Crystal record: Mn2IrO4 (P2/m)

Mn2IrO4 was built from Ca2IrO4 (Cmmm) by replacing Ca by Mn, then rearranging the Mn and Ir atoms into a pattern of space group P2/m.

How was it computed?
Structure relaxed by r2SCAN in our DFT code. Also run on that structure: PBEsol+SOC (VASP). Relaxed separately: the hybrid HSE06 (our DFT code) and PBEsol (our DFT code).

Computing times, on virtual CPUs of a shared AMD EPYC server
Method | k-points | One run
r2SCAN (our DFT code) | 8×12×8 | 2.7 min on 1 CPU
PBEsol (our DFT code) | 8×12×8 | 95 s on 1 CPU
PBEsol+SOC (VASP) | 8×12×8 | not given
r2SCAN (our DFT code, second run) | 8×12×8 | 86 s on 1 CPU
SCAN+rVV10 (VASP) | 8×12×8 | not given
HSE06 (our DFT code) | 7×10×7 | 55 s on 8 CPUs
One run is the wall time to compute the 7-atom cell from scratch, at fixed geometry with those k-points, plus any analysis of its bands, orbitals and charges, which differs between methods.

The formation energy's elemental references include antiferromagnetic fcc Mn. The spins were started parallel, and another order may lie lower.

Where are the atoms?
The crystal is monoclinic (P2/m). Its primitive cell in extended XYZ format, in Å:
7
Lattice="-2.8874 -4.1681 0 0 0 3.0379 -3.1383 4.3544 0" pbc="T T T"
O -4.272 0.09 0
O -1.754 0.097 0
O -3.019 -2.081 1.519
O -3.007 2.267 1.519
Mn -1.444 -2.084 0
Mn -3.013 0.093 1.519
Ir -1.569 2.177 0

What does the calculation predict?
Property | r2SCAN | HSE06 | PBEsol | PBEsol+SOC
Band gap (eV) | 0.59 | 1.90 | 0.17 | 0.11
Formation energy (eV/atom) | −1.357 | −1.291 | −0.966 | n/a
Spin moment per atom (μB) | 1.29 | 1.29 | 1.29 | 1.28
Volume per atom (Å³) | 11.13 | 11.22 | 10.78 | n/a
Bulk modulus (GPa) | 148 | n/a | 148 | n/a
Shear modulus (GPa) | 54 | n/a | 48 | n/a
Debye temperature from elasticity (K) | 395 | n/a | 370 | n/a
Highest phonon at Γ (cm⁻¹) | n/a | n/a | 519 | n/a

What is known of its stability?
At 0 K, PBEsol finds no imaginary vibration at the zone centre, though the machine-learned potential SevenNet-0 finds it unstable, with imaginary vibration at the zone centre (down to 70i cm⁻¹).